Crystal record: Al3InP4S12Se4 (P1)

Al3InP4S12Se4 was modelled from AlPS3Se (P1) by replacing 25% of the Al by Ga in an ordered pattern, then replacing Ga by In.

Method
We optimised the atoms and lattice with plane-wave r2SCAN in VASP. We then ran the hybrid HSE06 (VASP) on the result.

Computing times, on virtual CPUs of a shared Intel Xeon server
Method | k-points | One run
r2SCAN (VASP) | 3×3×3 | 4.5 min on 8 CPUs
LAK (VASP) | 3×3×3 | 6.4 min on 6 CPUs
Hartree-Fock (VASP) | 2×2×2 | 10 min on 16 CPUs
HSE06 (VASP) | 2×2×2 | 15 min on 16 CPUs
One run is the wall time to compute the 24-atom cell from scratch, at fixed geometry with those k-points, plus any analysis of its bands, orbitals and charges, which differs between methods. Semilocal runs correct the energies, forces and stresses of HSE06 (VASP) for a coarse k-mesh, and a single run's time leaves them out.

The formation energy's elemental references include orthorhombic P and the S8 molecule. Optical values are for the mean permittivity over polarisations, from direct transitions, broadened by 0.1 eV or more, and lack excitons, local fields and phonons. They have a k-mesh of their own (4×4×4), which can leave them a few per cent off. For HSE06 they come from the transitions of r2SCAN, all moved by the difference between the direct gaps, which can jump by a few tenths of an eV where that gap changes its k-point or its bands. The onset of absorption is not the band gap. In tests on known crystals, it was typically 23% too low in PBEsol and 8% too low in r2SCAN, but 9% too high with the hybrid HSE06. The HSE06 k-mesh is coarse, which can put its gap about 0.05 eV off.

Properties
Property | Method and value
Band gap (eV) | r2SCAN gives 2.40, HSE06 gives 3.12
Formation energy (eV/atom) | r2SCAN gives −0.600
Volume per atom (Å³) | r2SCAN gives 24.31
Onset of strong absorption (10 per μm), in eV | r2SCAN gives 3.40, HSE06 gives 4.03

In r2SCAN the gap is indirect; the valence edge is mainly Se p and S p; the conduction edge is mainly S p and P s. Hartree-Fock typically makes a semiconductor's gap 5.9 eV too wide. Hartree-Fock in the program VASP disagrees on the band gap, giving 9.55 eV. The machine-learned potential SevenNet-0+D3(BJ) disagrees on the volume per atom, giving 22.50 Å³.

Stability
At 0 K, the machine-learned potential SevenNet-0+D3(BJ) finds no imaginary vibration at the zone centre.

Structure
The crystal is triclinic (P1). Its primitive cell in extended XYZ format, in Å:
24
Lattice="0.1554 -8.0884 -0.003 8.9213 -0.0116 -0.0029 -4.4147 3.9028 8.0883" pbc="T T T"
In -4.408 3.897 8.082
Al 4.506 -0.088 4.047
Al 4.587 -4.045 -0.001
Al 0.124 -4.115 4.043
P 2.282 -2.084 5.986
P 2.399 -5.986 1.982
P -2.152 1.896 6.041
P 6.68 -2.014 2.054
S 5.627 -2.034 0.284
S 1.149 -2.094 4.271
S 1.348 -5.916 0.24
S 5.603 1.889 4.34
S 3.372 -0.345 6.003
S 3.534 -4.28 2.008
S -0.975 -4.407 6.018
S 7.709 -0.261 2.144
S 1.277 -2.121 7.775
S 1.293 -6.05 3.713
S -3.136 1.769 7.817
S 5.586 -2.078 3.787
Se 7.879 -3.875 1.962
Se 3.408 -3.971 5.836
Se 3.369 0.19 1.948
Se -0.913 0.07 5.951